Relaxed structures: Ti2NiAu

Films of Ti2NiAu with (110) faces were cut to different thicknesses. Each has the bulk's composition, and bare surfaces. The in-plane lattice was held at the bulk's, and all atoms relaxed.

The (110) surface of Ti2NiAu (P4mm), 4.5 Å film, relaxed in r2SCAN:
8
Lattice="6.0226 0 0 0 4.4779 0 0 0 15.226" pbc="T T F"
Au 4.506 0 6.424
Ti 1.746 0 6.639
Ni 2.85 2.239 6.613
Ti 5.916 2.239 6.611
Ni 2.85 0 8.613
Ti 5.916 0 8.615
Ti 1.746 2.239 8.587
Au 4.506 2.239 8.802

The (110) surface of Ti2NiAu (P4mm), 4.5 Å film, relaxed in PBEsol:
8
Lattice="5.9606 0 0 0 4.4505 0 0 0 15.226" pbc="T T F"
Au 4.462 0 6.441
Ti 1.712 0 6.634
Ni 2.825 2.225 6.618
Ti 5.865 2.225 6.6
Ni 2.825 0 8.608
Ti 5.865 0 8.626
Ti 1.712 2.225 8.592
Au 4.462 2.225 8.785

The (110) surface of Ti2NiAu (P4mm), 6.7 Å film, relaxed in r2SCAN:
12
Lattice="6.0226 0 0 0 4.4779 0 0 0 17.452" pbc="T T F"
Au 4.527 0 6.431
Ti 5.941 2.239 6.526
Ni 2.801 2.239 6.611
Ti 1.775 0 6.66
Ni 2.899 0 8.726
Ti 5.974 0 8.726
Ti 1.628 2.239 8.726
Au 4.47 2.239 8.726
Ti 1.775 0 10.792
Ni 2.801 2.239 10.841
Ti 5.941 2.239 10.926
Au 4.527 0 11.021

The (110) surface of Ti2NiAu (P4mm), 6.7 Å film, relaxed in PBEsol:
12
Lattice="5.9606 0 0 0 4.4505 0 0 0 17.452" pbc="T T F"
Au 4.477 0 6.46
Ti 5.882 2.225 6.527
Ni 2.783 2.225 6.618
Ti 1.746 0 6.66
Ni 2.868 0 8.726
Ti 5.915 0 8.726
Ti 1.606 2.225 8.726
Au 4.428 2.225 8.726
Ti 1.746 0 10.792
Ni 2.783 2.225 10.834
Ti 5.882 2.225 10.925
Au 4.477 0 10.992

The (110) surface of Ti2NiAu (P4mm), 8.9 Å film, relaxed in r2SCAN:
16
Lattice="6.0226 0 0 0 4.4779 0 0 0 19.678" pbc="T T F"
Au 4.538 0 6.401
Ti 5.94 2.239 6.54
Ni 2.809 2.239 6.622
Ti 1.801 0 6.656
Ni 2.874 0 8.713
Ti 5.973 0 8.683
Ti 1.64 2.239 8.74
Au 4.463 2.239 8.738
Ti 1.64 0 10.938
Au 4.463 0 10.94
Ni 2.874 2.239 10.965
Ti 5.973 2.239 10.995
Ti 1.801 2.239 13.022
Ni 2.809 0 13.056
Ti 5.94 0 13.138
Au 4.538 2.239 13.277

The (110) surface of Ti2NiAu (P4mm), 8.9 Å film, relaxed in PBEsol:
16
Lattice="5.9606 0 0 0 4.4505 0 0 0 19.678" pbc="T T F"
Au 4.484 0 6.438
Ti 5.876 2.225 6.548
Ni 2.793 2.225 6.636
Ti 1.764 0 6.657
Ni 2.849 0 8.71
Ti 5.918 0 8.69
Ti 1.622 2.225 8.743
Au 4.421 2.225 8.75
Ti 1.622 0 10.935
Au 4.421 0 10.928
Ni 2.849 2.225 10.968
Ti 5.918 2.225 10.988
Ni 2.793 0 13.042
Ti 1.764 2.225 13.021
Ti 5.876 0 13.13
Au 4.484 2.225 13.24

The (110) surface of Ti2NiAu (P4mm), 11.1 Å film, relaxed in r2SCAN:
20
Lattice="6.0226 0 0 0 4.4779 0 0 0 21.904" pbc="T T F"
Au 4.541 0 6.399
Ti 5.947 2.239 6.539
Ni 2.803 2.239 6.601
Ti 1.804 0 6.656
Ni 2.876 0 8.714
Ti 5.979 0 8.689
Ti 1.658 2.239 8.736
Au 4.46 2.239 8.717
Ti 1.663 0 10.952
Au 4.459 0 10.952
Ni 2.863 2.239 10.952
Ti 5.971 2.239 10.952
Ni 2.876 0 13.19
Ti 5.979 0 13.215
Ti 1.658 2.239 13.168
Au 4.46 2.239 13.187
Ti 1.804 0 15.248
Ni 2.803 2.239 15.303
Ti 5.947 2.239 15.365
Au 4.541 0 15.505

The (110) surface of Ti2NiAu (P4mm), 11.1 Å film, relaxed in PBEsol:
20
Lattice="5.9606 0 0 0 4.4505 0 0 0 21.904" pbc="T T F"
Au 4.486 0 6.446
Ni 2.789 2.225 6.624
Ti 5.881 2.225 6.551
Ti 1.764 0 6.663
Ni 2.849 0 8.719
Ti 5.922 0 8.702
Ti 1.636 2.225 8.741
Au 4.419 2.225 8.737
Ti 1.651 0 10.952
Au 4.419 0 10.952
Ni 2.836 2.225 10.952
Ti 5.923 2.225 10.952
Ni 2.849 0 13.185
Ti 5.922 0 13.202
Ti 1.636 2.225 13.163
Au 4.419 2.225 13.167
Ti 1.764 0 15.241
Ni 2.789 2.225 15.28
Ti 5.881 2.225 15.353
Au 4.486 0 15.458
